AgAlHf2O6 (P4/mmm)

This crystal was derived from AgAlTi2O6 (P4/mmm; itself made from PbZrO3 by substitution) by replacing Ti by Hf.

We optimised the atoms and lattice with plane-wave PBE in GPAW, keeping the symmetry. For comparison we relaxed it with the machine-learned potential MACE-MPA-0.

Computing times, on virtual CPUs of a shared server
Method | k-points | One run
PBE (GPAW) | 8×8×4 | 3.5 min on 4 CPUs
SCAN (VASP) | 8×8×4 | not given
MACE-MPA-0 | n/a | under 1 s on 1 CPU
One run is the wall time to compute the 10-atom cell from scratch, at fixed geometry with those k-points, plus any analysis of its bands, orbitals and charges, which differs between methods.

A machine-learned potential finds that this structure, once disturbed, distorts and gains at least 597 meV per atom.

The crystal is tetragonal (P4/mmm). Its primitive cell in POSCAR format:
AgAlHf2O6
1.0
4.0318 0 0
0 4.0318 0
0 0 8.195
O Al Hf Ag
6 1 2 1
Direct
0 0 0
0 0.5 0.807
0.5 0 0.807
0 0 0.5
0 0.5 0.193
0.5 0 0.193
0.5 0.5 0
0 0 0.757
0 0 0.243
0.5 0.5 0.5

At 0 K, MACE-MPA-0 finds it unstable, with imaginary vibration at the zone centre (down to 335i cm⁻¹).

Property | Method and value
Formation energy (eV/atom) | PBE gives −2.039
Volume per atom (Å³) | PBE gives 13.32, MACE-MPA-0 gives 13.30

It has no band gap in PBE, and the states at the Fermi level are mainly O p.